Relaxed structures: ScAlO3

Biaxial strain was applied to ScAlO3 in the (100) plane. Positive strain is tensile. Indices refer to the conventional cell of the ordered crystal (Cm). The atoms and the rest of the lattice relaxed, so that the only stress is the imposed one.

ScAlO3 (Cm), -2% biaxial strain in the (100) plane, relaxed in PBE (VASP):
{"group": "Cm", "cell": {"a": 12.913, "b": 3.078, "c": 5.843, "beta": 104.36}, "sites": [["Al", "2a", 0.0905, 0, 0.7905], ["Al", "2a", 0.1592, 0.5, 0.3051], ["O", "2a", 0.0116, 0.5, 0.7373], ["O", "2a", 0.0125, 0.5, 0.2558], ["O", "2a", 0.1563, 0, 0.1006], ["O", "2a", 0.1654, 0, 0.5622], ["O", "2a", 0.3113, 0.5, 0.4235], ["O", "2a", 0.3366, 0.5, 0.9065], ["Sc", "2a", 0.3364, 0, 0.6881], ["Sc", "2a", 0.4202, 0.5, 0.2303]]}

ScAlO3 (Cm), -1% biaxial strain in the (100) plane, relaxed in PBE (VASP):
{"group": "Cm", "cell": {"a": 12.778, "b": 3.109, "c": 5.903, "beta": 104.3}, "sites": [["Al", "2a", 0.3414, 0, 0.6934], ["Al", "2a", 0.4081, 0.5, 0.2063], ["O", "2a", 0.1637, 0, 0.1006], ["O", "2a", 0.1881, 0, 0.5775], ["O", "2a", 0.3347, 0.5, 0.4372], ["O", "2a", 0.3442, 0.5, 0.8962], ["O", "2a", 0.4861, 0, 0.256], ["O", "2a", 0.4893, 0, 0.7398], ["Sc", "2a", 0.0819, 0, 0.7776], ["Sc", "2a", 0.1624, 0.5, 0.3155]]}

ScAlO3 (Cm), +1% biaxial strain in the (100) plane, relaxed in PBE (VASP):
{"group": "Cm", "cell": {"a": 12.531, "b": 3.172, "c": 6.022, "beta": 104.75}, "sites": [["Al", "2a", 0.3424, 0, 0.6928], ["Al", "2a", 0.4059, 0.5, 0.2022], ["O", "2a", 0.1635, 0, 0.1091], ["O", "2a", 0.1872, 0, 0.5765], ["O", "2a", 0.3356, 0.5, 0.4364], ["O", "2a", 0.3445, 0.5, 0.8919], ["O", "2a", 0.4823, 0, 0.2488], ["O", "2a", 0.4927, 0, 0.738], ["Sc", "2a", 0.085, 0, 0.7859], ["Sc", "2a", 0.161, 0.5, 0.3183]]}

ScAlO3 (Cm), +2% biaxial strain in the (100) plane, relaxed in PBE (VASP):
{"group": "Cm", "cell": {"a": 12.41, "b": 3.203, "c": 6.082, "beta": 105.09}, "sites": [["Al", "2a", 0.3428, 0, 0.6931], ["Al", "2a", 0.4048, 0.5, 0.2004], ["O", "2a", 0.1634, 0, 0.1122], ["O", "2a", 0.1867, 0, 0.5753], ["O", "2a", 0.3363, 0.5, 0.4361], ["O", "2a", 0.3442, 0.5, 0.8903], ["O", "2a", 0.4804, 0, 0.2459], ["O", "2a", 0.4943, 0, 0.739], ["Sc", "2a", 0.0866, 0, 0.789], ["Sc", "2a", 0.1604, 0.5, 0.3188]]}

ScAlO3 (Cm), +2% biaxial strain in the (100) plane, other dimensions held, relaxed in PBE (VASP):
{"group": "Cm", "cell": {"a": 12.667, "b": 3.203, "c": 6.082, "beta": 104.73}, "sites": [["Al", "2a", 0.343, 0, 0.6952], ["Al", "2a", 0.4074, 0.5, 0.2025], ["O", "2a", 0.1589, 0, 0.1097], ["O", "2a", 0.1884, 0, 0.5807], ["O", "2a", 0.3345, 0.5, 0.4309], ["O", "2a", 0.3473, 0.5, 0.8921], ["O", "2a", 0.4823, 0, 0.2488], ["O", "2a", 0.4925, 0, 0.7342], ["Sc", "2a", 0.0839, 0, 0.7862], ["Sc", "2a", 0.1619, 0.5, 0.3199]]}
